Relaxed structures: TiCoNiAl

In TiCoNiAl, every Co atom was replaced by Cu or Ru. Each began in the structure of TiCoNiAl, and the atoms and the lattice relaxed within its symmetry.

TiCoNiAl (P4mm), relaxed in PBEsol (VASP):
{"group": "P4mm", "cell": {"a": 2.905, "c": 5.816}, "sites": [["Al", "1b", 0.5, 0.5, 0.7491], ["Co", "1a", 0, 0, 0.0059], ["Ni", "1a", 0, 0, 0.5029], ["Ti", "1b", 0.5, 0.5, 0.2421]]}

TiCoNiAl (P4mm), relaxed in PBE (GPAW):
{"group": "P4mm", "cell": {"a": 2.948, "c": 5.866}, "sites": [["Al", "1b", 0.5, 0.5, 0.7488], ["Co", "1a", 0, 0, 0.0048], ["Ni", "1a", 0, 0, 0.5039], ["Ti", "1b", 0.5, 0.5, 0.2425]]}

TiCoNiAl (P4mm), relaxed in r2SCAN (VASP):
{"group": "P4mm", "cell": {"a": 2.9, "c": 5.888}, "sites": [["Al", "1b", 0.5, 0.5, 0.7493], ["Co", "1a", 0, 0, 0.002], ["Ni", "1a", 0, 0, 0.5053], ["Ti", "1b", 0.5, 0.5, 0.2434]]}

TiCuNiAl (P4mm), relaxed in PBEsol (VASP):
{"group": "P4mm", "cell": {"a": 2.874, "c": 6.254}, "sites": [["Al", "1b", 0.5, 0.5, 0.7423], ["Cu", "1a", 0, 0, 0.9836], ["Ni", "1a", 0, 0, 0.5108], ["Ti", "1b", 0.5, 0.5, 0.2634]]}
